Tetragonal CoPd5Si3 from first principles

CoPd5Si3 was modelled from CoPt5Si3 (F222; itself made from Pt2Si by substitution) by replacing Pt by Pd.

How was it computed?
The DFT code relaxed the cell in PBEsol, with the DFT code's soft PAW datasets, plane waves to 420 eV, Gaussian smearing of 0.1 eV. A copy was also relaxed with the hybrid HSE06 and the machine-learned potential PET-OMat-S.

Computing times, on virtual CPUs of a shared AMD EPYC server
Method | k-points | One run
PBEsol | 8×8×8 | 73 s on 1 CPU
r2SCAN | 8×8×8 | 69 s on 1 CPU
HSE06 | 8×8×8 | 98 s on 12 CPUs
HSE12s | 8×8×8 | 1.7 min on 12 CPUs
PET-OMat-S | n/a | under 1 s on 1 CPU
One run is the wall time to compute the 9-atom cell from scratch, at fixed geometry with those k-points, plus any analysis of its bands, orbitals and charges, which differs between methods.

The properties listed below are for a state with no moment on Co. HSE06 tends to make a metal's bands too wide and its moments too large, so a GGA is often nearer to measurement. The density of states is a broadened average over interpolated bands, and can be 20% or more from the value at the Fermi level itself.

Where are the atoms?
The crystal is tetragonal (I-4m2). Its primitive cell in POSCAR format:
CoPd5Si3
1.0
2.7909 2.7909 0
-2.7909 2.7909 0
2.7909 0 8.358
Si Co Pd
3 1 5
Direct
0 0 0
0.6737 0.3263 0.6526
0.3263 0.6737 0.3474
0.75 0.75 0.5
0.5864 0.9136 0.8272
0.0835 0.4165 0.8331
0.25 0.25 0.5
0.9136 0.5864 0.1728
0.4165 0.0835 0.1669

What is known of its stability?
At 0 K, PBEsol finds no imaginary vibration at the zone centre.

What does the calculation predict?
Formation energy (eV/atom): PBEsol gives −0.606, HSE06 gives −0.612, PET-OMat-S gives −0.569
Volume per atom (Å³): PBEsol gives 14.47, HSE06 gives 14.54, PET-OMat-S gives 15.04
Bulk modulus (GPa): PBEsol gives 187, PET-OMat-S gives 157
Density of states at E_F (states/eV per atom): PBEsol gives 0.35, HSE06 gives 0.20
Shear modulus (GPa): PBEsol gives 58, PET-OMat-S gives 50
Debye temperature from elasticity (K): PBEsol gives 358, PET-OMat-S gives 333

It has no band gap in PBEsol. It has none in HSE06 or HSE12s either.